Relaxed structures: ScAgZrS4

One point defect at a time was put into ScAgZrS4: S vacancy (next to 1 Ag, 1 Sc and 2 Zr); Zr vacancy; Ag vacancy. The perfect cell has 28 atoms. Its lattice was held, and the atoms relaxed.

A neutral S vacancy (next to 1 Ag, 1 Sc and 2 Zr) in ScAgZrS4 (Imma), 28-atom cell, relaxed in r2SCAN:
27
Lattice="-7.5886 0 0 0 -7.5933 0 0 0 10.737" pbc="T T T"
Sc 0 -0.09 0.068
S -5.861 -2.023 0.224
S -1.727 -2.023 0.224
Ag -3.794 -5.666 1.278
S 0 -0.2 2.684
S -3.794 -3.67 2.8
Zr -5.658 -1.855 2.757
Zr -1.931 -1.855 2.757
S -3.794 -0.136 2.793
Ag 0 -4.126 3.114
S -5.53 -1.964 5.285
S -2.058 -1.964 5.285
Sc -3.794 -3.896 5.399
Sc -3.794 -0.005 5.424
S -5.591 -5.748 5.494
S -1.997 -5.748 5.494
Ag 0 -1.954 6.698
S -3.794 -7.534 8.01
Zr -5.695 -5.775 8.013
Zr -1.894 -5.775 8.013
S -3.794 -4.022 8.014
S 0 -7.533 8.193
S 0 -4.008 8.169
Ag -3.794 -1.989 9.528
S -5.852 -5.783 10.631
S -1.737 -5.783 10.631
Sc 0 -3.921 10.725

A neutral S vacancy (next to 1 Ag, 1 Sc and 2 Zr) in ScAgZrS4 (Imma), 28-atom cell, relaxed in PBEsol:
27
Lattice="-7.4871 0 0 0 -7.5052 0 0 0 10.5993" pbc="T T T"
Sc 0 -3.881 -0.001
Sc 0 -0.091 0.069
S -5.77 -2.001 0.208
S -1.717 -2.001 0.208
Ag -3.744 -5.609 1.273
S -3.744 -3.637 2.748
Zr -5.582 -1.831 2.725
Zr -1.905 -1.831 2.725
S 0 -0.177 2.657
S -3.744 -0.118 2.75
Ag 0 -4.073 3.087
S -5.468 -1.942 5.234
S -2.019 -1.942 5.234
Sc -3.744 -3.854 5.323
S -5.534 -5.68 5.402
S -1.953 -5.68 5.402
Sc -3.744 -0.002 5.353
Ag 0 -1.938 6.626
S -3.744 -7.464 7.916
Zr -5.619 -5.708 7.905
Zr -1.868 -5.708 7.905
S -3.744 -3.961 7.915
S 0 -7.462 8.083
S 0 -3.948 8.064
Ag -3.744 -1.968 9.397
S -5.758 -5.718 10.501
S -1.729 -5.718 10.501

A neutral Zr vacancy in ScAgZrS4 (Imma), 28-atom cell, relaxed in r2SCAN:
{"group": "P2/m", "cell": {"a": 7.589, "b": 7.593, "c": 10.737, "beta": 90.0}, "sites": [["Ag", "2m", 0.2679, 0, 0.6417], ["Ag", "2n", 0.2522, 0.5, 0.8821], ["S", "2m", 0.015, 0, 0.2419], ["S", "2m", 0.465, 0, 0.2354], ["S", "2n", 0.0136, 0.5, 0.2631], ["S", "2n", 0.4807, 0.5, 0.2617], ["S", "4o", 0.2374, 0.2369, 0.0133], ["S", "4o", 0.2508, 0.2681, 0.4958], ["Sc", "4o", 0.248, 0.2479, 0.2498], ["Zr", "1a", 0, 0, 0], ["Zr", "1f", 0, 0.5, 0.5], ["Zr", "1h", 0.5, 0.5, 0.5]]}

A neutral Zr vacancy in ScAgZrS4 (Imma), 28-atom cell, relaxed in PBEsol:
{"group": "P2/m", "cell": {"a": 7.487, "b": 7.505, "c": 10.599, "beta": 90.0}, "sites": [["Ag", "2m", 0.2692, 0, 0.641], ["Ag", "2n", 0.2529, 0.5, 0.8817], ["S", "2m", 0.0132, 0, 0.2432], ["S", "2m", 0.4667, 0, 0.2323], ["S", "2n", 0.0116, 0.5, 0.2615], ["S", "2n", 0.4818, 0.5, 0.2604], ["S", "4o", 0.2389, 0.2373, 0.0131], ["S", "4o", 0.251, 0.2659, 0.4971], ["Sc", "4o", 0.2475, 0.2478, 0.2506], ["Zr", "1a", 0, 0, 0], ["Zr", "1f", 0, 0.5, 0.5], ["Zr", "1h", 0.5, 0.5, 0.5]]}

A neutral Ag vacancy in ScAgZrS4 (Imma), 28-atom cell, relaxed in r2SCAN:
27
Lattice="-7.5886 0 0 0 -7.5933 0 0 0 10.737" pbc="T T T"
Sc 0 -7.541 0.02
Sc 0 -3.849 0.02
S -5.863 -1.898 0.107
S -1.726 -1.898 0.107
S 0 -3.646 2.613
S 0 -0.151 2.613
S -3.794 -3.665 2.73
Zr -5.631 -1.898 2.653
Zr -1.958 -1.898 2.653
S -3.794 -0.131 2.73
Ag 0 -5.695 4.082
S -5.542 -1.898 5.235
S -2.047 -1.898 5.235
Sc -3.794 -7.581 5.321
Sc -3.794 -3.809 5.321
S -5.548 -5.695 5.514
S -2.041 -5.695 5.514
Ag 0 -1.898 6.647
S -3.794 -7.46 7.949
S -3.794 -3.93 7.949
S 0 -7.451 8.133
Zr -5.685 -5.695 8.143
Zr -1.903 -5.695 8.143
S 0 -3.939 8.133
Ag -3.794 -1.898 9.451
S -5.804 -5.695 10.631
S -1.784 -5.695 10.631

A neutral Ag vacancy in ScAgZrS4 (Imma), 28-atom cell, relaxed in PBEsol:
27
Lattice="-7.4871 0 0 0 -7.5052 0 0 0 10.5993" pbc="T T T"
Sc 0 -7.45 0.023
Sc 0 -3.807 0.023
S -5.775 -1.876 0.088
S -1.712 -1.876 0.088
S 0 -3.617 2.592
Zr -5.557 -1.876 2.617
Zr -1.93 -1.876 2.617
S 0 -0.136 2.592
S -3.744 -3.64 2.684
S -3.744 -0.113 2.684
Ag 0 -5.629 4.024
Sc -3.744 -7.493 5.248
Sc -3.744 -3.765 5.248
S -5.481 -1.876 5.179
S -2.006 -1.876 5.179
S -5.487 -5.629 5.437
S -2 -5.629 5.437
Ag 0 -1.876 6.574
S -3.744 -7.391 7.849
S -3.744 -3.867 7.849
S 0 -7.379 8.022
Zr -5.609 -5.629 8.041
Zr -1.879 -5.629 8.041
S 0 -3.879 8.022
Ag -3.744 -1.876 9.317
S -5.712 -5.629 10.515
S -1.775 -5.629 10.515
